Relaxed structures: AlGaAsP

Biaxial strain was applied to AlGaAsP in the (010) plane. Positive strain is tensile. Indices refer to the conventional cell of the ordered crystal (Pmm2). On the cubic axes of the simpler crystal in which As and P, and Al and Ga, aren't told apart, (010) is of the type {110}. The atoms and the rest of the lattice relaxed, so that the only stress is the imposed one.

AlGaAsP (Pmm2), relaxed in r2SCAN (our DFT code):
{"group": "Pmm2", "cell": {"a": 3.935, "b": 3.936, "c": 11.135}, "sites": [["Al", "1a", 0, 0, 0.0089], ["Al", "1d", 0.5, 0.5, 0.7497], ["As", "1b", 0, 0.5, 0.8793], ["As", "1c", 0.5, 0, 0.6204], ["Ga", "1a", 0, 0, 0.4909], ["Ga", "1d", 0.5, 0.5, 0.2505], ["P", "1b", 0, 0.5, 0.3708], ["P", "1c", 0.5, 0, 0.1295]]}

AlGaAsP (Pmm2), relaxed in PBE (VASP):
{"group": "Pmm2", "cell": {"a": 3.973, "b": 3.975, "c": 11.24}, "sites": [["Al", "1a", 0, 0, 0.0094], ["Al", "1d", 0.5, 0.5, 0.7502], ["As", "1b", 0, 0.5, 0.8798], ["As", "1c", 0.5, 0, 0.621], ["Ga", "1a", 0, 0, 0.4906], ["Ga", "1d", 0.5, 0.5, 0.2499], ["P", "1b", 0, 0.5, 0.3703], ["P", "1c", 0.5, 0, 0.1288]]}

AlGaAsP (Pmm2), relaxed in r2SCAN+rVV10 (our DFT code):
{"group": "Pmm2", "cell": {"a": 3.925, "b": 3.926, "c": 11.106}, "sites": [["Al", "1a", 0, 0, 0.009], ["Al", "1d", 0.5, 0.5, 0.7496], ["As", "1b", 0, 0.5, 0.8793], ["As", "1c", 0.5, 0, 0.6202], ["Ga", "1a", 0, 0, 0.4908], ["Ga", "1d", 0.5, 0.5, 0.2506], ["P", "1b", 0, 0.5, 0.3708], ["P", "1c", 0.5, 0, 0.1297]]}

AlGaAsP (Pmm2), -2.4% biaxial strain in the (010) plane, relaxed in r2SCAN (our DFT code):
{"group": "Pmm2", "cell": {"a": 3.841, "b": 3.994, "c": 10.868}, "sites": [["Al", "1a", 0, 0, 0.0076], ["Al", "1d", 0.5, 0.5, 0.7482], ["As", "1b", 0, 0.5, 0.8811], ["As", "1c", 0.5, 0, 0.6219], ["Ga", "1a", 0, 0, 0.4892], ["Ga", "1d", 0.5, 0.5, 0.249], ["P", "1b", 0, 0.5, 0.372], ["P", "1c", 0.5, 0, 0.131]]}

AlGaAsP (Pmm2), -2.4% biaxial strain in the (010) plane, relaxed in PBE (VASP):
{"group": "Pmm2", "cell": {"a": 3.878, "b": 4.033, "c": 10.97}, "sites": [["Al", "1a", 0, 0, 0.0081], ["Al", "1d", 0.5, 0.5, 0.7487], ["As", "1b", 0, 0.5, 0.8815], ["As", "1c", 0.5, 0, 0.6225], ["Ga", "1a", 0, 0, 0.4889], ["Ga", "1d", 0.5, 0.5, 0.2485], ["P", "1b", 0, 0.5, 0.3715], ["P", "1c", 0.5, 0, 0.1304]]}

AlGaAsP (Pmm2), -2.4% biaxial strain in the (010) plane, relaxed in r2SCAN+rVV10 (our DFT code):
{"group": "Pmm2", "cell": {"a": 3.831, "b": 3.985, "c": 10.84}, "sites": [["Al", "1a", 0, 0, 0.0076], ["Al", "1d", 0.5, 0.5, 0.748], ["As", "1b", 0, 0.5, 0.8811], ["As", "1c", 0.5, 0, 0.6218], ["Ga", "1a", 0, 0, 0.489], ["Ga", "1d", 0.5, 0.5, 0.249], ["P", "1b", 0, 0.5, 0.3721], ["P", "1c", 0.5, 0, 0.1312]]}

AlGaAsP (Pmm2), -1.2% biaxial strain in the (010) plane, relaxed in r2SCAN (our DFT code):
{"group": "Pmm2", "cell": {"a": 3.888, "b": 3.963, "c": 11.002}, "sites": [["Al", "1a", 0, 0, 0.0083], ["Al", "1d", 0.5, 0.5, 0.749], ["As", "1b", 0, 0.5, 0.8801], ["As", "1c", 0.5, 0, 0.6211], ["Ga", "1a", 0, 0, 0.4901], ["Ga", "1d", 0.5, 0.5, 0.2498], ["P", "1b", 0, 0.5, 0.3713], ["P", "1c", 0.5, 0, 0.1302]]}

AlGaAsP (Pmm2), -1.2% biaxial strain in the (010) plane, relaxed in PBE (VASP):
{"group": "Pmm2", "cell": {"a": 3.926, "b": 4.002, "c": 11.105}, "sites": [["Al", "1a", 0, 0, 0.0088], ["Al", "1d", 0.5, 0.5, 0.7495], ["As", "1b", 0, 0.5, 0.8806], ["As", "1c", 0.5, 0, 0.6217], ["Ga", "1a", 0, 0, 0.4898], ["Ga", "1d", 0.5, 0.5, 0.2493], ["P", "1b", 0, 0.5, 0.3709], ["P", "1c", 0.5, 0, 0.1295]]}

AlGaAsP (Pmm2), -1.2% biaxial strain in the (010) plane, relaxed in r2SCAN+rVV10 (our DFT code):
{"group": "Pmm2", "cell": {"a": 3.878, "b": 3.954, "c": 10.973}, "sites": [["Al", "1a", 0, 0, 0.0084], ["Al", "1d", 0.5, 0.5, 0.7489], ["As", "1b", 0, 0.5, 0.8801], ["As", "1c", 0.5, 0, 0.6209], ["Ga", "1a", 0, 0, 0.49], ["Ga", "1d", 0.5, 0.5, 0.2499], ["P", "1b", 0, 0.5, 0.3714], ["P", "1c", 0.5, 0, 0.1304]]}

AlGaAsP (Pmm2), +1.2% biaxial strain in the (010) plane, relaxed in r2SCAN (our DFT code):
{"group": "Pmm2", "cell": {"a": 3.912, "b": 3.983, "c": 11.269}, "sites": [["Al", "1a", 0, 0, 0.9906], ["Al", "1d", 0.5, 0.5, 0.2497], ["As", "1b", 0, 0.5, 0.3802], ["As", "1c", 0.5, 0, 0.1214], ["Ga", "1a", 0, 0, 0.5084], ["Ga", "1d", 0.5, 0.5, 0.749], ["P", "1b", 0, 0.5, 0.8712], ["P", "1c", 0.5, 0, 0.6297]]}

AlGaAsP (Pmm2), +1.2% biaxial strain in the (010) plane, relaxed in PBE (VASP):
{"group": "Pmm2", "cell": {"a": 3.951, "b": 4.021, "c": 11.374}, "sites": [["Al", "1a", 0, 0, 0.9902], ["Al", "1d", 0.5, 0.5, 0.2492], ["As", "1b", 0, 0.5, 0.3795], ["As", "1c", 0.5, 0, 0.1209], ["Ga", "1a", 0, 0, 0.5087], ["Ga", "1d", 0.5, 0.5, 0.7496], ["P", "1b", 0, 0.5, 0.8718], ["P", "1c", 0.5, 0, 0.6301]]}

AlGaAsP (Pmm2), +1.2% biaxial strain in the (010) plane, relaxed in r2SCAN+rVV10 (our DFT code):
{"group": "Pmm2", "cell": {"a": 3.901, "b": 3.972, "c": 11.24}, "sites": [["Al", "1a", 0, 0, 0.9905], ["Al", "1d", 0.5, 0.5, 0.2498], ["As", "1b", 0, 0.5, 0.3804], ["As", "1c", 0.5, 0, 0.1214], ["Ga", "1a", 0, 0, 0.5084], ["Ga", "1d", 0.5, 0.5, 0.7488], ["P", "1b", 0, 0.5, 0.871], ["P", "1c", 0.5, 0, 0.6296]]}

AlGaAsP (Pmm2), +2.4% biaxial strain in the (010) plane, relaxed in r2SCAN (our DFT code):
{"group": "Pmm2", "cell": {"a": 3.89, "b": 4.03, "c": 11.403}, "sites": [["Al", "1a", 0, 0, 0.9902], ["Al", "1d", 0.5, 0.5, 0.2492], ["As", "1b", 0, 0.5, 0.3806], ["As", "1c", 0.5, 0, 0.122], ["Ga", "1a", 0, 0, 0.5078], ["Ga", "1d", 0.5, 0.5, 0.7486], ["P", "1b", 0, 0.5, 0.8717], ["P", "1c", 0.5, 0, 0.63]]}

AlGaAsP (Pmm2), +2.4% biaxial strain in the (010) plane, relaxed in PBE (VASP):
{"group": "Pmm2", "cell": {"a": 3.929, "b": 4.069, "c": 11.509}, "sites": [["Al", "1a", 0, 0, 0.9898], ["Al", "1d", 0.5, 0.5, 0.2487], ["As", "1b", 0, 0.5, 0.3799], ["As", "1c", 0.5, 0, 0.1215], ["Ga", "1a", 0, 0, 0.5081], ["Ga", "1d", 0.5, 0.5, 0.7492], ["P", "1b", 0, 0.5, 0.8724], ["P", "1c", 0.5, 0, 0.6305]]}

AlGaAsP (Pmm2), +2.4% biaxial strain in the (010) plane, relaxed in r2SCAN+rVV10 (our DFT code):
{"group": "Pmm2", "cell": {"a": 3.879, "b": 4.019, "c": 11.373}, "sites": [["Al", "1a", 0, 0, 0.9901], ["Al", "1d", 0.5, 0.5, 0.2493], ["As", "1b", 0, 0.5, 0.3809], ["As", "1c", 0.5, 0, 0.122], ["Ga", "1a", 0, 0, 0.5078], ["Ga", "1d", 0.5, 0.5, 0.7484], ["P", "1b", 0, 0.5, 0.8715], ["P", "1c", 0.5, 0, 0.63]]}

AlGaAsP (Pmm2), +2.4% biaxial strain in the (010) plane, other dimensions held, relaxed in r2SCAN (our DFT code):
{"group": "Pmm2", "cell": {"a": 3.936, "b": 4.03, "c": 11.403}, "sites": [["Al", "1a", 0, 0, 0.9906], ["Al", "1d", 0.5, 0.5, 0.2496], ["As", "1b", 0, 0.5, 0.3801], ["As", "1c", 0.5, 0, 0.1215], ["Ga", "1a", 0, 0, 0.5081], ["Ga", "1d", 0.5, 0.5, 0.749], ["P", "1b", 0, 0.5, 0.8714], ["P", "1c", 0.5, 0, 0.6297]]}

AlGaAsP (Pmm2), +2.4% biaxial strain in the (010) plane, other dimensions held, relaxed in PBE (VASP):
{"group": "Pmm2", "cell": {"a": 3.975, "b": 4.069, "c": 11.509}, "sites": [["Al", "1a", 0, 0, 0.9902], ["Al", "1d", 0.5, 0.5, 0.249], ["As", "1b", 0, 0.5, 0.3794], ["As", "1c", 0.5, 0, 0.121], ["Ga", "1a", 0, 0, 0.5084], ["Ga", "1d", 0.5, 0.5, 0.7496], ["P", "1b", 0, 0.5, 0.8721], ["P", "1c", 0.5, 0, 0.6302]]}

AlGaAsP (Pmm2), +2.4% biaxial strain in the (010) plane, other dimensions held, relaxed in r2SCAN+rVV10 (our DFT code):
{"group": "Pmm2", "cell": {"a": 3.926, "b": 4.019, "c": 11.373}, "sites": [["Al", "1a", 0, 0, 0.9905], ["Al", "1d", 0.5, 0.5, 0.2497], ["As", "1b", 0, 0.5, 0.3804], ["As", "1c", 0.5, 0, 0.1216], ["Ga", "1a", 0, 0, 0.5082], ["Ga", "1d", 0.5, 0.5, 0.7488], ["P", "1b", 0, 0.5, 0.8712], ["P", "1c", 0.5, 0, 0.6297]]}
